Relaxed structures: SnSiO4

In SnSiO4, one O atom in 16 (4-fold site) was replaced by N, F or Cl. All runs used one cell of 24 atoms, in which the atoms and the lattice relaxed.

SnSiO4 (Cmmm), relaxed in PBEsol (VASP):
{"group": "Cmmm", "cell": {"a": 6.276, "b": 6.437, "c": 2.956}, "sites": [["O", "4h", 0.2194, 0, 0.5], ["O", "4i", 0, 0.323, 0], ["Si", "2c", 0, 0.5, 0.5], ["Sn", "2a", 0, 0, 0]]}

N substituting for O (4-fold site) in SnSiO4 (Cmmm), 1 in 16, spin-polarized, relaxed in PBEsol (VASP):
{"group": "Imm2", "cell": {"a": 6.29, "b": 11.861, "c": 6.459}, "sites": [["N", "2b", 0, 0.5, 0.6769], ["O", "2a", 0, 0, 0.3227], ["O", "2a", 0, 0, 0.6768], ["O", "2b", 0, 0.5, 0.319], ["O", "4d", 0, 0.2485, 0.6767], ["O", "4d", 0, 0.2505, 0.3227], ["O", "8e", 0.2189, 0.1248, 0.0009], ["O", "8e", 0.2208, 0.3743, 0.0011], ["Si", "4d", 0, 0.1249, 0.5011], ["Si", "4d", 0, 0.3729, 0.4982], ["Sn", "2a", 0, 0, 0.9988], ["Sn", "2b", 0, 0.5, 0.0019], ["Sn", "4d", 0, 0.2506, 0.9991]]}

F substituting for O (4-fold site) in SnSiO4 (Cmmm), 1 in 16, relaxed in PBEsol (VASP):
24
Lattice="6.1545 0 0 0 -6.6373 0.1533 -3.0772 3.4586 -6.291" pbc="T T T"
Sn -0.014 0.388 -6.167
O 3.063 1.255 -6.158
Sn 3.063 -3.196 -6.095
O -0.014 2.3 -5.771
Si 3.063 0.079 -4.776
O -1.324 -0.038 -4.68
O 1.296 -0.038 -4.68
O -1.675 -3.072 -4.447
O 1.647 -3.072 -4.447
Si -0.014 -3.516 -4.152
O 3.063 -0.985 -3.262
O 3.063 1.361 -3.338
Sn -0.014 -0.149 -3.079
Sn 3.063 -3.089 -2.998
O -0.014 -4.564 -2.779
O -0.014 -2.223 -2.83
Si 3.063 0.286 -2.01
O 1.434 -0.07 -1.619
O 4.693 -0.07 -1.619
O 1.754 -3.2 -1.415
O 4.373 -3.2 -1.415
Si -0.014 -3.317 -1.344
F 3.063 -5.283 -0.471
O -0.014 -4.483 0.052

Cl substituting for O (4-fold site) in SnSiO4 (Cmmm), 1 in 16, relaxed in PBEsol (VASP):
24
Lattice="6.1463 0 0 0 -6.7903 0.0988 -3.0731 3.4827 -6.3482" pbc="T T T"
Sn -0.009 0.458 -6.265
O 3.065 1.226 -6.29
Sn 3.065 3.448 -6.309
O -0.009 2.319 -5.79
Si 3.065 0.024 -4.931
O -1.329 0.039 -4.751
O 1.312 0.039 -4.751
O -1.705 -3.285 -4.51
O 1.688 -3.285 -4.51
Si -0.009 -3.632 -4.228
O 3.065 -1.086 -3.455
O 3.065 1.345 -3.368
Sn -0.009 -0.205 -3.173
Sn 3.065 -3.28 -3.062
O -0.009 -2.294 -2.983
O -0.009 -4.651 -2.824
Si 3.065 0.13 -2.225
O 1.459 -0.171 -1.735
O 4.67 -0.171 -1.735
O 1.756 -3.201 -1.49
O 4.374 -3.201 -1.49
Si -0.009 -3.389 -1.434
Cl 3.065 -5.445 -0.118
O -0.009 -4.548 -0.018
